Relaxed structures: Mo2CSi

In Mo2CSi, every Mo atom was replaced by V, Ta or W. Each began in the structure of Mo2CSi, and the atoms and the lattice relaxed within its symmetry.

Mo2CSi (Pmn21), relaxed in vdW-DF3-opt2 (Quantum ESPRESSO):
{"group": "Pmn2_1", "cell": {"a": 3.002, "b": 6.598, "c": 5.185}, "sites": [["C", "2a", 0, 0.6696, 0.7547], ["Mo", "2a", 0, 0.118, 0.324], ["Mo", "2a", 0, 0.5204, 0.1002], ["Si", "2a", 0, 0.1988, 0.8211]]}

Mo2CSi (Pmn21), relaxed in r2SCAN+SOC (our DFT code):
{"group": "Pmn2_1", "cell": {"a": 3.006, "b": 6.587, "c": 5.201}, "sites": [["C", "2a", 0, 0.6688, 0.7574], ["Mo", "2a", 0, 0.118, 0.323], ["Mo", "2a", 0, 0.5195, 0.0996], ["Si", "2a", 0, 0.1986, 0.82]]}

Mo2CSi (Pmn21), relaxed in HSE06 (our DFT code):
{"group": "Pmn2_1", "cell": {"a": 2.982, "b": 6.555, "c": 5.168}, "sites": [["C", "2a", 0, 0.6688, 0.754], ["Mo", "2a", 0, 0.1198, 0.3274], ["Mo", "2a", 0, 0.5192, 0.0967], ["Si", "2a", 0, 0.199, 0.8218]]}

Mo2CSi (Pmn21), relaxed in HSEsol+SOC (our DFT code):
{"group": "Pmn2_1", "cell": {"a": 2.965, "b": 6.528, "c": 5.135}, "sites": [["C", "2a", 0, 0.6692, 0.7532], ["Mo", "2a", 0, 0.1194, 0.3275], ["Mo", "2a", 0, 0.5197, 0.0969], ["Si", "2a", 0, 0.1993, 0.8223]]}

V2CSi (Pmn21), relaxed in PBEsol (our DFT code):
{"group": "Pmn2_1", "cell": {"a": 2.812, "b": 6.428, "c": 4.983}, "sites": [["C", "2a", 0, 0.6702, 0.7362], ["Si", "2a", 0, 0.1956, 0.8318], ["V", "2a", 0, 0.1307, 0.3269], ["V", "2a", 0, 0.5234, 0.1052]]}

V2CSi (Pmn21), relaxed in r2SCAN+SOC (our DFT code):
{"group": "Pmn2_1", "cell": {"a": 2.82, "b": 6.466, "c": 5.057}, "sites": [["C", "2a", 0, 0.6686, 0.7431], ["Si", "2a", 0, 0.194, 0.8282], ["V", "2a", 0, 0.1318, 0.3233], ["V", "2a", 0, 0.5219, 0.1054]]}

V2CSi (Pmn21), relaxed in HSE06 (our DFT code):
{"group": "Pmn2_1", "cell": {"a": 2.785, "b": 6.446, "c": 5.018}, "sites": [["C", "2a", 0, 0.6684, 0.7442], ["Si", "2a", 0, 0.1933, 0.8299], ["V", "2a", 0, 0.1309, 0.3219], ["V", "2a", 0, 0.5227, 0.104]]}

V2CSi (Pmn21), relaxed in HSEsol+SOC (our DFT code):
{"group": "Pmn2_1", "cell": {"a": 2.77, "b": 6.405, "c": 4.972}, "sites": [["C", "2a", 0, 0.669, 0.7423], ["Si", "2a", 0, 0.1939, 0.831], ["V", "2a", 0, 0.1302, 0.3231], ["V", "2a", 0, 0.5234, 0.1037]]}

Ta2CSi (Pmn21), relaxed in PBEsol (our DFT code):
{"group": "Pmn2_1", "cell": {"a": 3.03, "b": 6.827, "c": 5.355}, "sites": [["C", "2a", 0, 0.6731, 0.7471], ["Si", "2a", 0, 0.1982, 0.8233], ["Ta", "2a", 0, 0.123, 0.322], ["Ta", "2a", 0, 0.522, 0.1076]]}

Ta2CSi (Pmn21), relaxed in vdW-DF3-opt2 (Quantum ESPRESSO):
{"group": "Pmn2_1", "cell": {"a": 3.047, "b": 6.858, "c": 5.382}, "sites": [["C", "2a", 0, 0.6731, 0.7486], ["Si", "2a", 0, 0.1978, 0.8216], ["Ta", "2a", 0, 0.1229, 0.3216], ["Ta", "2a", 0, 0.5215, 0.1082]]}

Ta2CSi (Pmn21), relaxed in r2SCAN+SOC (our DFT code):
{"group": "Pmn2_1", "cell": {"a": 3.046, "b": 6.844, "c": 5.406}, "sites": [["C", "2a", 0, 0.6726, 0.752], ["Si", "2a", 0, 0.1974, 0.8204], ["Ta", "2a", 0, 0.1235, 0.3199], ["Ta", "2a", 0, 0.5207, 0.1077]]}

Ta2CSi (Pmn21), relaxed in HSE06 (our DFT code):
{"group": "Pmn2_1", "cell": {"a": 3.034, "b": 6.842, "c": 5.398}, "sites": [["C", "2a", 0, 0.6724, 0.7507], ["Si", "2a", 0, 0.1974, 0.8218], ["Ta", "2a", 0, 0.1239, 0.3202], ["Ta", "2a", 0, 0.5212, 0.1073]]}

Ta2CSi (Pmn21), relaxed in HSEsol+SOC (our DFT code):
{"group": "Pmn2_1", "cell": {"a": 3.016, "b": 6.804, "c": 5.358}, "sites": [["C", "2a", 0, 0.6724, 0.7492], ["Si", "2a", 0, 0.1977, 0.8228], ["Ta", "2a", 0, 0.1234, 0.3209], ["Ta", "2a", 0, 0.5219, 0.1072]]}

W2CSi (Pmn21), relaxed in PBEsol (our DFT code):
{"group": "Pmn2_1", "cell": {"a": 2.992, "b": 6.593, "c": 5.178}, "sites": [["C", "2a", 0, 0.6715, 0.7585], ["Si", "2a", 0, 0.2003, 0.8187], ["W", "2a", 0, 0.1151, 0.322], ["W", "2a", 0, 0.5168, 0.1008]]}

W2CSi (Pmn21), relaxed in r2SCAN+SOC (our DFT code):
{"group": "Pmn2_1", "cell": {"a": 3.009, "b": 6.603, "c": 5.205}, "sites": [["C", "2a", 0, 0.6712, 0.7625], ["Si", "2a", 0, 0.2001, 0.8165], ["W", "2a", 0, 0.1144, 0.3202], ["W", "2a", 0, 0.5148, 0.1008]]}

W2CSi (Pmn21), relaxed in HSE06 (our DFT code):
{"group": "Pmn2_1", "cell": {"a": 2.995, "b": 6.573, "c": 5.2}, "sites": [["C", "2a", 0, 0.6703, 0.7592], ["Si", "2a", 0, 0.2001, 0.8189], ["W", "2a", 0, 0.116, 0.324], ["W", "2a", 0, 0.5156, 0.0979]]}

W2CSi (Pmn21), relaxed in HSEsol+SOC (our DFT code):
{"group": "Pmn2_1", "cell": {"a": 2.977, "b": 6.553, "c": 5.167}, "sites": [["C", "2a", 0, 0.6707, 0.7589], ["Si", "2a", 0, 0.2004, 0.8191], ["W", "2a", 0, 0.1157, 0.3239], ["W", "2a", 0, 0.5156, 0.0981]]}

V2CSi (Pmn21), held on the lattice of Mo2CSi, relaxed in r2SCAN (our DFT code):
{"group": "Pmn2_1", "cell": {"a": 3.006, "b": 6.587, "c": 5.201}, "sites": [["C", "2a", 0, 0.6652, 0.749], ["Si", "2a", 0, 0.1918, 0.8235], ["V", "2a", 0, 0.1421, 0.3198], ["V", "2a", 0, 0.5158, 0.1077]]}

V2CSi (Pmn21), held on the lattice of Mo2CSi, relaxed in PBEsol (our DFT code):
{"group": "Pmn2_1", "cell": {"a": 2.982, "b": 6.57, "c": 5.156}, "sites": [["C", "2a", 0, 0.6659, 0.7436], ["Si", "2a", 0, 0.1933, 0.8261], ["V", "2a", 0, 0.1414, 0.3223], ["V", "2a", 0, 0.5176, 0.1079]]}

V2CSi (Pmn21), held on the lattice of Mo2CSi, relaxed in r2SCAN+SOC (our DFT code):
{"group": "Pmn2_1", "cell": {"a": 3.006, "b": 6.587, "c": 5.201}, "sites": [["C", "2a", 0, 0.6652, 0.749], ["Si", "2a", 0, 0.1918, 0.8235], ["V", "2a", 0, 0.1421, 0.3198], ["V", "2a", 0, 0.5158, 0.1078]]}

V2CSi (Pmn21), held on the lattice of Mo2CSi, relaxed in HSE06 (our DFT code):
{"group": "Pmn2_1", "cell": {"a": 2.981, "b": 6.556, "c": 5.168}, "sites": [["C", "2a", 0, 0.6657, 0.7483], ["Si", "2a", 0, 0.192, 0.826], ["V", "2a", 0, 0.142, 0.319], ["V", "2a", 0, 0.5158, 0.1067]]}

V2CSi (Pmn21), held on the lattice of Mo2CSi, relaxed in HSEsol+SOC (our DFT code):
{"group": "Pmn2_1", "cell": {"a": 2.965, "b": 6.53, "c": 5.135}, "sites": [["C", "2a", 0, 0.6659, 0.7471], ["Si", "2a", 0, 0.1926, 0.8265], ["V", "2a", 0, 0.1418, 0.3196], ["V", "2a", 0, 0.5162, 0.1069]]}
